Relaxed structures: RuCoNiSi6

In RuCoNiSi6, every Ni atom was replaced by Pd, Ir or Pt. Each began in the structure of RuCoNiSi6, and the atoms and the lattice relaxed within its symmetry.

RuCoPdSi6 (Imm2), relaxed in PBE (VASP):
{"group": "Imm2", "cell": {"a": 3.843, "b": 6.233, "c": 10.886}, "sites": [["Co", "2a", 0, 0, 0.3303], ["Pd", "2a", 0, 0, 0.9819], ["Ru", "2a", 0, 0, 0.6869], ["Si", "4d", 0, 0.2249, 0.5003], ["Si", "4d", 0, 0.2497, 0.1705], ["Si", "4d", 0, 0.296, 0.8296]]}

RuCoPdSi6 (Imm2), relaxed in r2SCAN (VASP):
{"group": "Imm2", "cell": {"a": 3.801, "b": 6.214, "c": 10.782}, "sites": [["Co", "2a", 0, 0, 0.3305], ["Pd", "2a", 0, 0, 0.9811], ["Ru", "2a", 0, 0, 0.6874], ["Si", "4d", 0, 0.2244, 0.5002], ["Si", "4d", 0, 0.2479, 0.1705], ["Si", "4d", 0, 0.2967, 0.8298]]}

RuCoPdSi6 (Imm2), relaxed in PBEsol (CP2K):
{"group": "Imm2", "cell": {"a": 3.844, "b": 6.146, "c": 10.851}, "sites": [["Co", "2a", 0, 0, 0.3307], ["Pd", "2a", 0, 0, 0.9822], ["Ru", "2a", 0, 0, 0.6861], ["Si", "4d", 0, 0.2276, 0.4996], ["Si", "4d", 0, 0.2494, 0.1708], ["Si", "4d", 0, 0.296, 0.8301]]}

RuCoIrSi6 (Imm2), unstable to distortion according to a learned potential, relaxed in r2SCAN (VASP):
{"group": "Imm2", "cell": {"a": 3.762, "b": 6.094, "c": 10.969}, "sites": [["Co", "2a", 0, 0, 0.333], ["Ir", "2a", 0, 0, 0.9809], ["Ru", "2a", 0, 0, 0.6864], ["Si", "4d", 0, 0.2268, 0.499], ["Si", "4d", 0, 0.2319, 0.1685], ["Si", "4d", 0, 0.2949, 0.8323]]}

RuCoIrSi6 (Imm2), unstable to distortion according to a learned potential, relaxed in PBEsol (CP2K):
{"group": "Imm2", "cell": {"a": 3.809, "b": 6.039, "c": 11.0}, "sites": [["Co", "2a", 0, 0, 0.333], ["Ir", "2a", 0, 0, 0.9816], ["Ru", "2a", 0, 0, 0.6858], ["Si", "4d", 0, 0.2306, 0.4989], ["Si", "4d", 0, 0.235, 0.1684], ["Si", "4d", 0, 0.2947, 0.8325]]}

RuCoPtSi6 (Imm2), relaxed in PBE (VASP):
{"group": "Imm2", "cell": {"a": 3.877, "b": 5.926, "c": 11.517}, "sites": [["Co", "2a", 0, 0, 0.3323], ["Pt", "2a", 0, 0, 0.9939], ["Ru", "2a", 0, 0, 0.6732], ["Si", "4d", 0, 0.2275, 0.4963], ["Si", "4d", 0, 0.2453, 0.1746], ["Si", "4d", 0, 0.2816, 0.8294]]}

RuCoPtSi6 (Imm2), relaxed in r2SCAN (VASP) (doubtful: it relaxed to a cell whose proportions differ from the given one's by over 8%):
{"group": "Imm2", "cell": {"a": 3.82, "b": 6.165, "c": 10.819}, "sites": [["Co", "2a", 0, 0, 0.3316], ["Pt", "2a", 0, 0, 0.982], ["Ru", "2a", 0, 0, 0.686], ["Si", "4d", 0, 0.2263, 0.4992], ["Si", "4d", 0, 0.246, 0.1713], ["Si", "4d", 0, 0.2972, 0.8297]]}

RuCoPtSi6 (Imm2), relaxed in PBEsol (CP2K):
{"group": "Imm2", "cell": {"a": 3.858, "b": 5.803, "c": 11.639}, "sites": [["Co", "2a", 0, 0, 0.333], ["Pt", "2a", 0, 0, 0.9956], ["Ru", "2a", 0, 0, 0.6708], ["Si", "4d", 0, 0.2279, 0.4954], ["Si", "4d", 0, 0.2423, 0.1753], ["Si", "4d", 0, 0.2763, 0.8297]]}
